Relaxed structures: Cd2SnSe2Te

Hydrostatic pressure was applied to Cd2SnSe2Te. The atoms and the lattice relaxed at each pressure.

Cd2SnSe2Te (P3m1), unstable to distortion according to a learned potential, relaxed in PBE (VASP):
{"group": "P3m1", "cell": {"a": 4.227, "c": 10.302}, "sites": [["Cd", "1a", 0, 0, 0.9779], ["Cd", "1c", "2/3", "1/3", 0.6692], ["Se", "1a", 0, 0, 0.5197], ["Se", "1b", "1/3", "2/3", 0.8287], ["Sn", "1b", "1/3", "2/3", 0.3465], ["Te", "1c", "2/3", "1/3", 0.158]]}

Cd2SnSe2Te (P3m1), at 1.5 GPa, relaxed in PBE (VASP):
{"group": "P3m1", "cell": {"a": 4.19, "c": 10.202}, "sites": [["Cd", "1a", 0, 0, 0.9783], ["Cd", "1c", "2/3", "1/3", 0.6699], ["Se", "1a", 0, 0, 0.5191], ["Se", "1b", "1/3", "2/3", 0.8281], ["Sn", "1b", "1/3", "2/3", 0.3469], ["Te", "1c", "2/3", "1/3", 0.1577]]}

Cd2SnSe2Te (P3m1), at 3 GPa, relaxed in PBE (VASP):
{"group": "P3m1", "cell": {"a": 4.158, "c": 10.116}, "sites": [["Cd", "1a", 0, 0, 0.9784], ["Cd", "1c", "2/3", "1/3", 0.6703], ["Se", "1a", 0, 0, 0.5188], ["Se", "1b", "1/3", "2/3", 0.8277], ["Sn", "1b", "1/3", "2/3", 0.3472], ["Te", "1c", "2/3", "1/3", 0.1576]]}

Cd2SnSe2Te (P3m1), at 6 GPa, relaxed in PBE (VASP):
{"group": "P3m1", "cell": {"a": 4.102, "c": 9.967}, "sites": [["Cd", "1a", 0, 0, 0.9785], ["Cd", "1c", "2/3", "1/3", 0.6708], ["Se", "1a", 0, 0, 0.5183], ["Se", "1b", "1/3", "2/3", 0.8273], ["Sn", "1b", "1/3", "2/3", 0.3475], ["Te", "1c", "2/3", "1/3", 0.1576]]}
